C12H18Cd2Cl4N6Se2 (P-1)

C12H18Cd2Cl4N6Se2 was modelled from C12H18Cd2Cl4N6S2 (P-1) by replacing S by Se.

Structure relaxed by r2SCAN+D3(BJ) in our DFT code. Relaxed separately: the hybrid HSE06+D3(BJ) (our DFT code).

Computing times, on virtual CPUs of a shared AMD EPYC server
Method | k-points | One run
r2SCAN+D3(BJ) (our DFT code) | 3×3×3 | 81 s on 2 CPUs
r2SCAN+D4 (VASP) | 3×3×3 | not given
B3PW91 (VASP) | 2×1×2 | not given
HSE06+D3(BJ) (our DFT code) | 2×2×2 | 84 s on 2 CPUs
One run is the wall time to compute the 44-atom cell from scratch, at fixed geometry with those k-points, plus any analysis of its bands, orbitals and charges, which differs between methods. Semilocal runs correct the energies, forces and stresses of HSE06+D3(BJ) (our DFT code) for a coarse k-mesh, and a single run's time leaves them out.

The formation energy's elemental references include diamond-cubic C. HSE06+D3(BJ) (our DFT code): In tests on layered crystals, this functional made a layer's own lattice about 1% too small, and put the layers about 3% too close. The HSE06+D3(BJ) k-mesh is coarse, which can put its gap about 0.05 eV off.

data_C12H18Cd2Cl4N6Se2
_symmetry_space_group_name_H-M 'P-1'
_symmetry_Int_Tables_number 2
_cell_length_a 7.672
_cell_length_b 8.682
_cell_length_c 8.779
_cell_angle_alpha 90.6
_cell_angle_beta 109.39
_cell_angle_gamma 102.76
loop_
_atom_site_label
_atom_site_fract_x
_atom_site_fract_y
_atom_site_fract_z
H1 0.6619 0.0266 0.7171
H2 0.3669 0.1697 0.3396
H3 0.1858 0.4979 0.3115
H4 0.3614 0.3929 0.3901
H5 0.1215 0.288 0.3054
H6 0.2348 0.622 0.0573
H7 0.671 0.3523 0.2294
H8 0.117 0.5138 0.6548
H9 0.3359 0.4682 0.6751
C1 0.2731 0.1037 0.0926
C2 0.2432 0.5034 0.0293
C3 0.2455 0.3845 0.1302
C4 0.7391 0.478 0.2614
C5 0.7431 0.5591 0.1144
C6 0.2272 0.3892 0.2925
N1 0.2657 0.2909 0.8955
N2 0.3227 0.0827 0.2473
N3 0.2609 0.254 0.0461
Se1 0.7803 0.0683 0.0558
Cl1 0.0896 0.8282 0.4867
Cl2 0.4979 0.2135 0.6221
Cd1 0.2091 0.0915 0.6865

Method | Band gap (eV) | Formation energy (eV/atom) | Volume per atom (Å³) | Bulk modulus (GPa)
r2SCAN+D3(BJ) | 2.92 | −0.266 | 12.17 | 13
HSE06+D3(BJ) | 3.66 | −0.238 | 12.16 | 13

In r2SCAN+D3(BJ) the gap is nearly direct; the valence edge is mainly Se p; the conduction edge is mainly C p and N p.

At 0 K, rVV10 in our DFT code finds no imaginary vibration at the zone centre, though the machine-learned potential PET-OMat-S+D3(BJ) finds it unstable, with imaginary vibration at the zone centre (down to 46i cm⁻¹).